Relaxed structures: C

A uniaxial stress strained pure C along [0001]. Positive strain is tensile. The atoms and the rest of the lattice relaxed, so that the only stress is the imposed one.

C (P63/mmc), -0.8% uniaxial strain along [0001], relaxed in PBEsol (VASP):
{"group": "P6_3/mmc", "cell": {"a": 2.508, "c": 8.205}, "sites": [["C", "4e", 0, 0, 0.093], ["C", "4f", "1/3", "2/3", 0.1555]]}

C (P63/mmc), +0.8% uniaxial strain along [0001], relaxed in PBEsol (VASP):
{"group": "P6_3/mmc", "cell": {"a": 2.507, "c": 8.337}, "sites": [["C", "4e", 0, 0, 0.0929], ["C", "4f", "1/3", "2/3", 0.1556]]}

C (P63/mmc), +1.6% uniaxial strain along [0001], relaxed in PBEsol (VASP):
{"group": "P6_3/mmc", "cell": {"a": 2.506, "c": 8.403}, "sites": [["C", "4e", 0, 0, 0.0929], ["C", "4f", "1/3", "2/3", 0.1556]]}

C (P63/mmc), +1.6% uniaxial strain along [0001], other dimensions held, relaxed in PBEsol (VASP):
{"group": "P6_3/mmc", "cell": {"a": 2.507, "c": 8.403}, "sites": [["C", "4e", 0, 0, 0.0929], ["C", "4f", "1/3", "2/3", 0.1556]]}
